Relaxed structures from a DFT study of a vacancy on In's site in InAs (F-43m)

They can include metastable forms, forms that only their symmetry keeps from distorting, and reference structures, such as a clean host or a free molecule. Many lattices were held, and may come from another functional.

A supercell with the defect (32 As and 31 In atoms, charge -3), relaxed in r2SCAN:
63
Lattice="0 12.2627 0 -12.2627 0 0 0 0 12.2627" pbc="T T T"
In -6.133 -0.001 -0.001
In -6.132 6.131 -0.001
In -0.001 6.13 -0.001
In -9.287 2.976 0.097
In -2.977 9.287 0.096
As -10.935 1.329 1.328
As -1.33 10.933 1.328
As -4.566 1.525 1.525
As -7.676 4.586 1.523
As -1.528 4.564 1.525
As -10.737 7.697 1.525
As -4.588 7.676 1.523
As -7.7 10.736 1.525
In -9.289 0.095 2.974
In -12.168 2.975 2.975
In -6.123 3.046 3.047
In -9.217 6.14 3.046
In -3.048 6.122 3.047
In -6.142 9.215 3.047
In -0.097 9.286 2.975
In -2.977 12.165 2.975
As -7.678 1.522 4.586
As -1.528 1.526 4.564
As -10.741 4.586 4.585
As -4.595 4.593 4.594
As -7.671 7.668 4.593
As -1.524 7.676 4.586
As -10.738 10.736 4.564
As -4.588 10.739 4.586
In -6.132 0 6.13
In -0.002 -0.001 6.13
In -9.217 3.046 6.14
In -3.047 3.048 6.122
In -6.133 6.13 6.13
In 0 6.131 6.131
In -9.216 9.216 6.122
In -3.048 9.215 6.14
As -10.738 1.525 7.698
As -4.587 1.523 7.675
As -7.67 4.593 7.668
As -1.523 4.586 7.677
As -10.74 7.676 7.676
As -4.595 7.668 7.668
As -7.676 10.739 7.676
As -1.528 10.736 7.698
In -6.141 3.046 9.214
In -9.216 6.122 9.215
In -3.048 6.14 9.215
In -6.123 9.214 9.215
In -2.977 0.096 9.286
In -0.096 2.974 9.287
In -12.168 9.287 9.286
In -9.288 12.165 9.287
As -7.699 1.526 10.736
As -10.737 4.563 10.736
As -4.587 4.586 10.739
As -7.677 7.675 10.739
As -1.527 7.698 10.736
As -4.565 10.736 10.736
As -1.33 1.328 10.934
As -10.935 10.933 10.933
In -2.977 2.975 12.166
In -9.288 9.286 12.165

A supercell with the defect (108 As and 107 In atoms, charge -3), relaxed in r2SCAN:
215
Lattice="0 18.3941 0 -18.3941 0 0 0 0 18.3941" pbc="T T T"
In -12.313 0 0
In -6.081 0 0
In -9.197 3.054 0
In -12.282 6.112 0.007
In 0 6.081 0
In -15.34 9.197 0
In -9.197 9.197 0
In -3.054 9.197 0
In -6.111 12.283 0.007
In 0 12.313 0
In -9.197 15.34 0
In -15.436 2.958 0.101
In -2.958 15.437 0.101
As -17.088 1.306 1.307
As -1.307 17.088 1.307
As -10.743 1.527 1.527
As -4.547 1.526 1.527
As -1.527 4.547 1.527
As -13.822 4.572 1.518
As -7.656 4.589 1.532
As -16.867 7.651 1.527
As -10.735 7.659 1.529
As -4.589 7.656 1.532
As -13.805 10.738 1.532
As -7.659 10.735 1.529
As -1.527 10.742 1.527
As -16.868 13.847 1.527
As -10.739 13.805 1.532
As -4.573 13.821 1.518
As -13.848 16.867 1.527
As -7.652 16.867 1.527
In -15.436 0.101 2.958
In -18.293 2.958 2.958
In -6.096 3.038 3.037
In -3.037 6.096 3.037
In -15.356 12.298 3.037
In -12.298 15.357 3.037
In -0.101 15.437 2.958
In -2.958 18.293 2.958
In -9.197 0 3.054
In -12.281 3.063 3.063
In -15.331 6.113 3.063
In -9.194 6.124 3.058
In -12.27 9.201 3.058
In -6.123 9.194 3.058
In 0 9.197 3.054
In -9.2 12.271 3.058
In -3.063 12.282 3.063
In -6.113 15.331 3.063
As -1.527 1.526 4.547
As -16.868 16.867 4.547
As -13.822 1.518 4.573
As -7.656 1.532 4.589
As -16.876 4.572 4.573
As -10.731 4.594 4.595
As -4.59 4.59 4.59
As -13.8 7.663 4.595
As -7.662 7.661 4.595
As -1.532 7.656 4.589
As -16.862 10.738 4.589
As -10.733 10.732 4.595
As -4.595 10.73 4.595
As -13.804 13.804 4.59
As -7.664 13.799 4.595
As -1.518 13.821 4.573
As -10.739 16.862 4.589
As -4.573 16.876 4.573
In -12.282 0.008 6.111
In 0 0 6.081
In -3.037 3.038 6.096
In -15.331 3.063 6.113
In -9.194 3.058 6.123
In -18.386 6.112 6.111
In -12.267 6.127 6.127
In -6.12 6.12 6.12
In -15.336 9.201 6.123
In -9.197 9.197 6.126
In -3.058 9.194 6.123
In -12.274 12.274 6.12
In -6.127 12.267 6.127
In -0.007 12.283 6.111
In -9.2 15.336 6.123
In -3.063 15.331 6.113
In -15.356 15.357 6.096
In -6.111 18.387 6.111
As -16.867 1.527 7.652
As -10.735 1.529 7.659
As -4.589 1.532 7.656
As -13.8 4.594 7.664
As -7.662 4.595 7.662
As -1.532 4.589 7.656
As -16.865 7.659 7.659
As -10.731 7.663 7.663
As -4.595 7.661 7.662
As -13.799 10.732 7.662
As -7.663 10.731 7.663
As -1.529 10.735 7.659
As -16.862 13.805 7.656
As -10.733 13.799 7.662
As -4.595 13.799 7.664
As -13.805 16.862 7.656
As -7.659 16.865 7.659
As -1.527 16.867 7.652
In -15.34 0 9.197
In -9.197 0 9.197
In -3.054 0 9.197
In -12.27 3.058 9.2
In -6.123 3.058 9.194
In 0 3.054 9.197
In -15.336 6.124 9.2
In -9.197 6.127 9.197
In -3.058 6.124 9.194
In -12.268 9.197 9.197
In -6.126 9.197 9.197
In 0 9.197 9.197
In -15.336 12.271 9.194
In -9.197 12.268 9.197
In -3.058 12.271 9.2
In -12.27 15.336 9.194
In -6.123 15.336 9.2
In 0 15.34 9.197
As -13.805 1.532 10.739
As -7.659 1.529 10.736
As -1.527 1.527 10.743
As -16.862 4.589 10.739
As -10.733 4.595 10.733
As -4.595 4.594 10.731
As -13.799 7.661 10.733
As -7.663 7.663 10.731
As -1.529 7.659 10.736
As -16.865 10.735 10.736
As -10.731 10.731 10.731
As -4.595 10.732 10.733
As -13.8 13.799 10.731
As -7.662 13.799 10.733
As -1.532 13.805 10.739
As -16.867 16.867 10.743
As -10.735 16.865 10.736
As -4.589 16.862 10.739
In -6.111 0.008 12.282
In 0 0 12.313
In -15.356 3.038 12.298
In -9.2 3.058 12.27
In -3.063 3.063 12.281
In -12.274 6.12 12.274
In -6.127 6.127 12.267
In -0.007 6.112 12.282
In -15.336 9.194 12.27
In -9.197 9.197 12.268
In -3.058 9.201 12.27
In -18.386 12.283 12.282
In -12.267 12.267 12.267
In -6.12 12.274 12.274
In -15.331 15.331 12.281
In -9.194 15.336 12.27
In -3.037 15.357 12.298
In -12.282 18.387 12.282
As -16.868 1.526 13.848
As -10.739 1.532 13.806
As -4.573 1.518 13.822
As -13.804 4.59 13.804
As -7.664 4.594 13.8
As -1.518 4.572 13.822
As -16.862 7.656 13.806
As -10.733 7.661 13.799
As -4.595 7.663 13.8
As -13.8 10.73 13.8
As -7.662 10.732 13.799
As -1.532 10.738 13.806
As -16.876 13.821 13.822
As -10.731 13.799 13.8
As -4.59 13.804 13.804
As -13.822 16.876 13.822
As -7.656 16.862 13.806
As -1.527 16.867 13.848
In -9.197 0 15.34
In -6.113 3.063 15.331
In -9.2 6.124 15.336
In -3.063 6.113 15.331
In -12.27 9.194 15.336
In -6.123 9.201 15.336
In 0 9.197 15.34
In -15.331 12.282 15.331
In -9.194 12.271 15.336
In -12.281 15.331 15.331
In -2.958 0.101 15.436
In -12.298 3.038 15.356
In -0.101 2.958 15.436
In -15.356 6.096 15.356
In -3.037 12.298 15.356
In -18.293 15.437 15.436
In -6.096 15.357 15.356
In -15.436 18.293 15.436
As -13.848 1.526 16.868
As -7.652 1.527 16.867
As -16.868 4.547 16.868
As -10.739 4.589 16.862
As -4.573 4.572 16.876
As -13.805 7.656 16.862
As -7.659 7.659 16.865
As -1.527 7.651 16.867
As -16.867 10.742 16.867
As -10.735 10.735 16.865
As -4.589 10.738 16.862
As -13.822 13.821 16.876
As -7.656 13.805 16.862
As -1.527 13.847 16.868
As -10.743 16.867 16.867
As -4.547 16.867 16.868
As -1.307 1.306 17.088
As -17.088 17.088 17.088
In -2.958 2.958 18.293
In -15.436 15.437 18.293
In -6.111 6.112 18.386
In -12.282 12.283 18.386

A supercell with the defect (32 As and 31 In atoms, charge -3), relaxed in HSE06 with r2SCAN's correction to the forces for the k-mesh:
63
Lattice="0 12.2189 0 -12.2189 0 0 0 0 12.2189" pbc="T T T"
In -6.11 6.107 0.001
In 0 6.108 -0.001
In -6.11 12.217 -0.001
In -9.254 2.964 0.095
In -2.966 9.252 0.094
As -10.891 1.328 1.326
As -1.326 10.892 1.324
As -4.548 1.52 1.518
As -1.519 4.549 1.518
As -7.648 4.569 1.518
As -4.569 7.647 1.517
As -10.698 7.67 1.519
As -7.669 10.698 1.519
In -9.254 0.094 2.964
In -12.124 2.965 2.965
In -6.101 3.034 3.037
In -9.184 6.116 3.037
In -3.036 6.098 3.037
In -6.119 9.181 3.035
In -0.096 9.253 2.964
In -2.966 12.122 2.964
As -1.52 1.52 4.546
As -10.697 10.698 4.546
As -7.647 1.516 4.569
As -10.7 4.569 4.569
As -4.576 4.576 4.576
As -7.641 7.641 4.576
As -1.516 7.647 4.568
As -4.569 10.699 4.569
In -9.181 3.034 6.118
In -3.036 3.034 6.101
In -6.11 6.108 6.108
In 0 6.107 6.11
In -9.184 9.181 6.101
In -3.036 9.179 6.117
In -6.11 12.216 6.109
In 0 12.217 6.108
As -4.569 1.516 7.647
As -7.64 4.577 7.64
As -1.517 4.569 7.647
As -10.7 7.648 7.648
As -4.577 7.64 7.639
As -7.648 10.7 7.648
As -10.698 1.52 7.667
As -1.52 10.698 7.667
In -6.118 3.034 9.182
In -9.182 6.099 9.183
In -3.037 6.116 9.182
In -6.102 9.179 9.183
In -2.966 0.093 9.253
In -0.096 2.963 9.254
In -12.125 9.253 9.252
In -9.255 12.123 9.253
As -7.669 1.521 10.696
As -10.697 4.549 10.697
As -4.569 4.569 10.7
As -7.648 7.648 10.701
As -1.52 7.67 10.696
As -4.548 10.697 10.696
As -1.326 1.326 10.89
As -10.892 10.891 10.89
In -2.965 2.964 12.123
In -9.254 9.253 12.123

A supercell with the defect (32 As and 31 In atoms, charge -3), relaxed in PBEsol with r2SCAN's correction to the forces for the k-mesh:
63
Lattice="0 12.2452 0 -12.2452 0 0 0 0 12.2452" pbc="T T T"
In -6.123 -0.001 0.001
In -6.123 6.122 0.001
In -0.001 6.122 0.001
In -9.29 2.955 0.1
In -2.956 9.289 0.1
As -10.964 1.281 1.28
As -1.28 10.965 1.28
As -4.552 1.523 1.522
As -7.673 4.572 1.515
As -1.522 4.554 1.522
As -10.722 7.693 1.522
As -4.571 7.674 1.515
As -7.692 10.723 1.522
In -9.29 0.098 2.956
In -12.147 2.955 2.956
In -6.115 3.041 3.042
In -9.205 6.13 3.042
In -3.042 6.114 3.042
In -6.131 9.204 3.042
In -0.1 9.289 2.956
In -2.956 12.146 2.956
As -7.673 1.516 4.571
As -1.522 1.523 4.552
As -10.729 4.572 4.571
As -4.586 4.587 4.586
As -7.658 7.659 4.586
As -1.515 7.674 4.571
As -10.722 10.723 4.552
As -4.571 10.73 4.571
In -6.123 -0.001 6.123
In -0.001 -0.001 6.123
In -9.205 3.041 6.131
In -3.042 3.041 6.115
In -6.123 6.122 6.123
In -0.001 6.122 6.123
In -9.205 9.204 6.115
In -3.042 9.204 6.131
As -10.722 1.523 7.692
As -4.571 1.516 7.673
As -7.658 4.587 7.658
As -1.515 4.572 7.673
As -10.729 7.674 7.673
As -4.586 7.659 7.658
As -7.673 10.73 7.673
As -1.522 10.723 7.692
In -6.131 3.041 9.205
In -9.205 6.114 9.205
In -3.042 6.13 9.205
In -6.115 9.204 9.205
In -2.956 0.098 9.29
In -0.1 2.955 9.29
In -12.147 9.289 9.29
In -9.29 12.146 9.29
As -7.692 1.523 10.722
As -10.722 4.554 10.722
As -4.571 4.572 10.729
As -7.673 7.674 10.729
As -1.522 7.693 10.722
As -4.552 10.723 10.722
As -1.28 1.281 10.964
As -10.964 10.965 10.964
In -2.956 2.955 12.147
In -9.29 9.289 12.147
